Relaxed structures: Fe3Ni

The amount of Co in Fe3Ni was varied, by putting it in place of one Fe atom (8-fold site) in cells of 32, 16 and 8 atoms. In each cell the atoms and the lattice relaxed.

Fe3Ni (P2/m), spin-polarized, relaxed in r2SCAN (our DFT code):
{"group": "P2/m", "cell": {"a": 2.464, "b": 4.022, "c": 4.719, "beta": 100.19}, "sites": [["Fe", "1a", 0, 0, 0], ["Fe", "2n", 0.2473, 0.5, 0.7518], ["Ni", "1g", 0.5, 0, 0.5]]}

Fe3Ni (P2/m), spin-polarized, relaxed in HSE06 (our DFT code):
{"group": "P2/m", "cell": {"a": 2.467, "b": 4.168, "c": 4.791, "beta": 101.28}, "sites": [["Fe", "1a", 0, 0, 0], ["Fe", "2n", 0.2603, 0.5, 0.7519], ["Ni", "1g", 0.5, 0, 0.5]]}

Fe3Ni (P2/m), spin-polarized, relaxed in LDA (CP2K):
{"group": "P2/m", "cell": {"a": 2.401, "b": 3.94, "c": 4.611, "beta": 99.94}, "sites": [["Fe", "1a", 0, 0, 0], ["Fe", "2n", 0.2437, 0.5, 0.7528], ["Ni", "1g", 0.5, 0, 0.5]]}

Co substituting for Fe (8-fold site) in Fe3Ni (P2/m), 4.17% Co, spin-polarized, relaxed in r2SCAN (our DFT code):
{"group": "C2/m", "cell": {"a": 12.4, "b": 8.043, "c": 9.428, "beta": 128.47}, "sites": [["Co", "2a", 0, 0, 0], ["Fe", "2b", 0, 0.5, 0], ["Fe", "2c", 0, 0, 0.5], ["Fe", "2d", 0, 0.5, 0.5], ["Fe", "4i", 0.2482, 0, 0.2479], ["Fe", "4i", 0.2497, 0.5, 0.2497], ["Fe", "8j", 0.0611, 0.2481, 0.1847], ["Fe", "8j", 0.0619, 0.2505, 0.6857], ["Fe", "8j", 0.1883, 0.2503, 0.0637], ["Fe", "8j", 0.1885, 0.2504, 0.5645], ["Ni", "4i", 0.1248, 0, 0.3748], ["Ni", "4i", 0.1249, 0, 0.8735], ["Ni", "4i", 0.1249, 0.5, 0.3741], ["Ni", "4i", 0.1252, 0.5, 0.8745]]}

Co substituting for Fe (8-fold site) in Fe3Ni (P2/m), 4.17% Co, spin-polarized, relaxed in PBEsol (our DFT code):
{"group": "C2/m", "cell": {"a": 12.22, "b": 7.93, "c": 9.303, "beta": 128.65}, "sites": [["Co", "2a", 0, 0, 0], ["Fe", "2b", 0, 0.5, 0], ["Fe", "2c", 0, 0, 0.5], ["Fe", "2d", 0, 0.5, 0.5], ["Fe", "4i", 0.2494, 0, 0.2492], ["Fe", "4i", 0.2499, 0.5, 0.2498], ["Fe", "8j", 0.06, 0.2492, 0.1836], ["Fe", "8j", 0.0605, 0.2504, 0.6838], ["Fe", "8j", 0.1897, 0.2497, 0.0659], ["Fe", "8j", 0.1898, 0.25, 0.5662], ["Ni", "4i", 0.1244, 0, 0.3743], ["Ni", "4i", 0.1246, 0.5, 0.8745], ["Ni", "4i", 0.1252, 0.5, 0.3749], ["Ni", "4i", 0.1255, 0, 0.8741]]}

Co substituting for Fe (8-fold site) in Fe3Ni (P2/m), 8.33% Co, spin-polarized, relaxed in r2SCAN (our DFT code):
{"group": "C2/m", "cell": {"a": 9.433, "b": 8.028, "c": 6.193, "beta": 128.5}, "sites": [["Co", "2a", 0, 0, 0], ["Fe", "2b", 0, 0.5, 0], ["Fe", "4i", 0.2488, 0, 0.4982], ["Fe", "8j", 0.0642, 0.2506, 0.3777], ["Fe", "8j", 0.1844, 0.2482, 0.1221], ["Ni", "4i", 0.1262, 0.5, 0.7507], ["Ni", "4i", 0.1273, 0, 0.7498]]}

Co substituting for Fe (8-fold site) in Fe3Ni (P2/m), 8.33% Co, spin-polarized, relaxed in PBEsol (our DFT code):
{"group": "C2/m", "cell": {"a": 9.301, "b": 7.927, "c": 6.117, "beta": 128.71}, "sites": [["Co", "2a", 0, 0, 0], ["Fe", "2b", 0, 0.5, 0], ["Fe", "4i", 0.2494, 0.5, 0.5008], ["Fe", "8j", 0.0659, 0.2492, 0.3797], ["Fe", "8j", 0.1836, 0.2487, 0.1204], ["Ni", "4i", 0.1248, 0.5, 0.7511], ["Ni", "4i", 0.1271, 0, 0.7497]]}

Co substituting for Fe (8-fold site) in Fe3Ni (P2/m), 16.7% Co, spin-polarized, relaxed in r2SCAN (our DFT code):
8
Lattice="-2.4589 4.0018 -0.0097 -2.4589 -4.0018 -0.0097 1.6374 0 4.6584" pbc="T T T"
Fe -2.459 0 -0.01
Co 0 0 0
Fe -3.257 -2.018 1.139
Fe -3.257 2.018 1.139
Ni -1.64 0 2.32
Ni 0.819 0 2.329
Fe -0.023 -2.018 3.5
Fe -0.023 2.018 3.5

Co substituting for Fe (8-fold site) in Fe3Ni (P2/m), 16.7% Co, spin-polarized, relaxed in PBEsol (our DFT code):
8
Lattice="-2.4199 3.96 -0.0131 -2.4199 -3.96 -0.0131 1.6182 0 4.5891" pbc="T T T"
Fe -2.42 0 -0.013
Co 0 0 0
Fe -3.198 -1.986 1.117
Fe -3.198 1.986 1.117
Ni -1.611 0 2.281
Ni 0.809 0 2.295
Fe -0.023 -1.986 3.446
Fe -0.023 1.986 3.446

Co substituting for Fe (8-fold site) in Fe3Ni (P2/m), 16.7% Co, spin-polarized, relaxed in HSE06 (our DFT code):
8
Lattice="-2.4976 4.0395 0.0196 -2.4976 -4.0395 0.0196 1.6075 0 4.7169" pbc="T T T"
Fe -2.498 0 0.02
Co 0 0 0
Fe -0.831 -1.989 1.183
Fe -0.831 1.989 1.183
Ni -1.694 0 2.378
Ni 0.804 0 2.358
Fe -2.557 -1.989 3.573
Fe -2.557 1.989 3.573

Co substituting for Fe (8-fold site) in Fe3Ni (P2/m), 16.7% Co, spin-polarized, relaxed in LDA (CP2K):
8
Lattice="-2.3933 3.9243 -0.0109 -2.3933 -3.9243 -0.0109 1.5965 0 4.5554" pbc="T T T"
Fe -2.393 0 -0.011
Co 0 0 0
Fe -3.167 -1.969 1.112
Fe -3.167 1.969 1.112
Ni -1.595 0 2.267
Ni 0.798 0 2.278
Fe -0.023 -1.969 3.421
Fe -0.023 1.969 3.421
